Relaxed structures from a DFT study of C on Cd's site in CdSe (P63mc)

They can include metastable forms and reference structures, such as a clean host or a free molecule. Learned potentials proposed many of the starting structures, and made any amorphous part.

A periodic cell (CCd23Se24), relaxed in HSE06:
48
Lattice="8.6326 0 -7.0431 -4.3163 7.476 -7.0431 4.3163 7.476 7.0431" pbc="T T T"
Cd 4.332 5.001 -10.568
Cd 6.43 8.765 -10.545
Se 4.295 4.97 -7.909
Se 6.467 8.648 -7.889
Se 2.078 8.746 -7.9
Cd 6.529 6.097 -7.054
Cd 4.405 2.48 -7.01
C 8.608 2.48 -7.041
Cd 2.13 6.236 -7.029
Cd -2.239 6.32 -7.003
Cd 8.624 9.936 -7.022
Cd 4.301 9.951 -7.035
Se 8.653 2.486 -4.58
Se 4.316 2.473 -4.351
Se -2.117 6.248 -4.35
Se 2.154 6.224 -4.369
Se 6.512 6.219 -4.402
Se -0.006 9.968 -4.384
Se 4.333 9.983 -4.373
Se 8.676 9.967 -4.364
Se 6.493 13.742 -4.395
Cd 6.552 1.297 -3.518
Cd 0.02 4.942 -3.465
Cd 8.647 4.911 -3.519
Cd 4.342 4.99 -3.534
Cd 2.165 8.727 -3.51
Cd 6.506 8.72 -3.521
Cd 0.01 12.465 -3.518
Cd 4.337 12.492 -3.51
Cd 2.118 1.292 -3.44
Se 4.315 4.99 -0.873
Se 8.668 5.005 -0.853
Se 2.128 8.63 -0.858
Se 6.528 8.732 -0.864
Se -0.009 12.443 -0.859
Se 4.247 12.509 -0.856
Se 1.797 1.442 -0.76
Se 0.007 4.582 -0.796
Se 11.099 8.909 -0.784
Cd 4.298 9.959 -0.063
Cd 4.18 2.501 0.01
Cd 2.095 6.105 0.033
Cd 6.48 6.233 0.028
Cd 10.832 6.319 -0.007
Se 4.326 9.976 2.587
Se 2.151 6.247 2.686
Se 6.478 6.274 2.687
Cd 2.219 8.748 3.586

A periodic cell (CCd23Se24, charge +1, net moment 1 μB), relaxed in HSE06:
48
Lattice="8.6326 0 -7.0431 -4.3163 7.476 -7.0431 4.3163 7.476 7.0431" pbc="T T T"
Cd 2.3 8.805 -10.451
Cd 6.354 8.787 -10.456
Se 4.248 4.968 -7.942
Se 6.444 8.563 -7.819
Se 2.017 8.754 -7.819
Cd 4.34 2.559 -6.954
Cd 6.437 6.018 -6.972
Cd 2.083 6.222 -7.026
Cd 4.285 9.928 -6.983
Cd 8.606 9.87 -7.026
Cd 6.603 13.742 -6.962
Se 8.645 2.493 -4.493
Se 2.16 6.196 -4.379
Se 6.544 6.17 -4.36
Se -0.059 9.938 -4.355
Se 8.673 9.963 -4.382
Se 4.355 2.444 -4.339
Se -2.128 6.275 -4.349
Se 4.328 9.961 -4.329
Se 6.5 13.777 -4.348
Cd 0.003 4.897 -3.619
Cd 4.342 4.968 -3.563
Cd 2.138 8.705 -3.552
Cd 6.517 8.688 -3.553
Cd 8.652 12.467 -3.566
Cd 4.34 12.49 -3.543
Cd 8.655 4.832 -3.402
Se 1.639 1.489 -0.881
Se -0.013 4.388 -0.905
Se 4.341 4.983 -0.896
Se 2.089 8.554 -0.895
Se 6.571 8.716 -0.893
Se 11.262 8.992 -0.898
Se -0.028 12.378 -0.897
Se 4.209 12.511 -0.887
Se 8.719 5.014 -0.766
C -0.026 2.466 -0.655
Cd 4.279 9.919 -0.207
Cd 6.501 6.23 0.031
Cd 4.143 2.563 0.075
Cd 2.175 6.068 0.075
Cd 2.014 13.673 0.078
Se 4.331 9.953 2.45
Se 2.114 6.209 2.695
Se 6.467 6.248 2.676
Cd 2.244 8.739 3.433
Cd 4.312 4.976 3.479
Cd 6.424 8.763 3.458

A periodic cell (CCd23Se24, charge +2), relaxed in DD-RSH-CAM:
48
Lattice="8.6326 0 -7.0431 -4.3163 7.476 -7.0431 4.3163 7.476 7.0431" pbc="T T T"
Se 6.439 8.654 -8.008
Se 2.088 8.758 -8.012
Se 4.24 4.985 -7.929
Se 6.968 1.555 -7.683
Cd 6.409 6.148 -7.064
Cd 6.545 13.669 -7.06
C 8.625 2.491 -7.032
Cd 2.086 6.267 -7.03
Cd 8.604 9.876 -7.029
Cd 4.29 9.952 -7.045
Cd 4.348 2.583 -6.913
Cd -2.278 6.209 -6.917
Se 8.645 2.5 -4.996
Se 2.115 6.222 -4.365
Se 6.472 6.252 -4.439
Se 8.692 9.935 -4.363
Se 0.03 9.987 -4.437
Se 4.328 9.979 -4.394
Se 6.484 13.698 -4.434
Se 4.27 2.507 -4.285
Se -2.119 6.191 -4.289
Cd 6.471 1.237 -3.646
Cd 8.63 5.017 -3.64
Cd -2.109 8.729 -3.635
Cd 2.056 1.291 -3.457
Cd 0.042 4.869 -3.473
Cd 4.315 5.045 -3.526
Cd 2.175 8.715 -3.512
Cd 6.502 8.745 -3.513
Cd 8.617 12.429 -3.533
Cd 0.064 12.463 -3.528
Cd 4.318 12.476 -3.506
Se 8.68 4.984 -0.968
Se 4.354 5.03 -0.878
Se 2.11 8.584 -0.865
Se 6.583 8.75 -0.863
Se 0.008 12.385 -0.88
Se 4.219 12.527 -0.859
Se 0.015 4.403 -0.653
Se 1.636 1.505 -0.646
Cd 4.297 9.946 -0.145
Cd 4.259 2.567 -0.021
Cd 6.538 6.25 0.016
Cd 2.201 6.122 0.13
Se 4.329 9.968 2.526
Se 6.502 6.298 2.681
Se 2.199 6.282 2.76
Cd 2.264 8.811 3.591

A periodic cell (CCd23Se24), relaxed in DD-RSH-CAM:
48
Lattice="8.6326 0 -7.0431 -4.3163 7.476 -7.0431 4.3163 7.476 7.0431" pbc="T T T"
Cd 4.332 5.001 -10.568
Cd 6.43 8.765 -10.547
Se 4.295 4.97 -7.908
Se 6.467 8.646 -7.889
Se 2.076 8.747 -7.901
Cd 6.53 6.095 -7.056
Cd 4.409 2.48 -7.011
C 8.609 2.48 -7.039
Cd 2.13 6.236 -7.029
Cd -2.24 6.324 -7.003
Cd 8.624 9.936 -7.022
Cd 4.3 9.951 -7.035
Se 8.653 2.487 -4.585
Se 4.315 2.472 -4.351
Se 2.153 6.223 -4.369
Se 6.512 6.219 -4.403
Se -0.006 9.968 -4.386
Se 4.333 9.983 -4.373
Se 8.677 9.966 -4.364
Se 6.493 13.741 -4.396
Se -2.116 6.247 -4.35
Cd 6.552 1.297 -3.52
Cd 0.02 4.94 -3.463
Cd 8.648 4.911 -3.52
Cd 4.342 4.989 -3.533
Cd 2.164 8.727 -3.509
Cd 6.507 8.719 -3.52
Cd 0.01 12.466 -3.518
Cd 4.337 12.492 -3.51
Cd 2.116 1.292 -3.438
Se 4.315 4.989 -0.872
Se 8.67 5.006 -0.854
Se 2.127 8.627 -0.857
Se 6.53 8.733 -0.863
Se -0.008 12.443 -0.858
Se 4.244 12.51 -0.855
Se 1.793 1.443 -0.759
Se 0.006 4.577 -0.793
Se 11.105 8.912 -0.782
Cd 4.298 9.959 -0.065
Cd 4.176 2.5 0.008
Cd 2.093 6.103 0.033
Cd 6.481 6.233 0.028
Cd 10.834 6.323 -0.008
Se 4.326 9.976 2.584
Se 2.151 6.248 2.687
Se 6.478 6.275 2.688
Cd 2.221 8.749 3.588

A periodic cell (CCd23Se24, charge +1, net moment 1 μB), relaxed in DD-RSH-CAM:
48
Lattice="8.6326 0 -7.0431 -4.3163 7.476 -7.0431 4.3163 7.476 7.0431" pbc="T T T"
Cd 2.298 8.805 -10.453
Cd 6.355 8.787 -10.458
Se 4.249 4.968 -7.94
Se 6.443 8.559 -7.818
Se 2.014 8.757 -7.818
Cd 4.35 2.556 -6.957
Cd 6.441 6.014 -6.975
Cd 2.083 6.223 -7.026
Cd 4.286 9.929 -6.983
Cd 8.606 9.87 -7.027
Cd 6.605 13.75 -6.965
Se 8.645 2.493 -4.5
Se 2.159 6.195 -4.379
Se 6.544 6.17 -4.362
Se -0.06 9.938 -4.356
Se 8.674 9.964 -4.381
Se 4.355 2.443 -4.34
Se -2.127 6.275 -4.35
Se 4.328 9.961 -4.327
Se 6.5 13.778 -4.349
Cd 0.002 4.896 -3.617
Cd 4.342 4.968 -3.561
Cd 2.137 8.704 -3.552
Cd 6.518 8.687 -3.553
Cd 8.653 12.467 -3.565
Cd 4.34 12.491 -3.543
Cd 8.655 4.832 -3.404
Se 1.635 1.491 -0.879
Se -0.012 4.383 -0.903
Se 4.34 4.982 -0.894
Se 2.088 8.549 -0.893
Se 6.575 8.717 -0.892
Se 11.265 8.995 -0.896
Se -0.027 12.379 -0.895
Se 4.205 12.514 -0.886
Se 8.722 5.015 -0.765
C -0.026 2.466 -0.644
Cd 4.28 9.919 -0.211
Cd 6.502 6.23 0.03
Cd 4.137 2.56 0.072
Cd 2.169 6.063 0.073
Cd 2.012 13.682 0.076
Se 4.331 9.953 2.446
Se 2.114 6.21 2.694
Se 6.467 6.249 2.676
Cd 2.245 8.74 3.435
Cd 4.312 4.976 3.48
Cd 6.424 8.764 3.459
